Relaxed structures from a DFT study of Ge (Fd-3m) with C on 1.85% of the Ge sites (8.1×10²⁰ cm⁻³); periodic array of neutral dopants, at the undoped r2SCAN lattice

They can include metastable forms, forms that only their symmetry keeps from distorting, and reference structures, such as a clean host or a free molecule. Many lattices were held, and may come from another functional.

A doped cell (Ge53C), relaxed in r2SCAN on the undoped crystal's lattice:
{"group": "F-43m", "cell": {"a": 17.029}, "sites": [["C", "4c", 0.25, 0.25, 0.25], ["Ge", "4a", 0, 0, 0], ["Ge", "16e", 0.0832, 0.0832, 0.9168], ["Ge", "16e", 0.0833, 0.0833, 0.5833], ["Ge", "16e", 0.1667, 0.1667, 0.6667], ["Ge", "16e", 0.1773, 0.1773, 0.3227], ["Ge", "24f", 0, 0, 0.3334], ["Ge", "24g", 0.0831, 0.25, 0.75], ["Ge", "48h", 0, 0.1664, 0.1664], ["Ge", "48h", 0.086, 0.086, 0.2495]]}
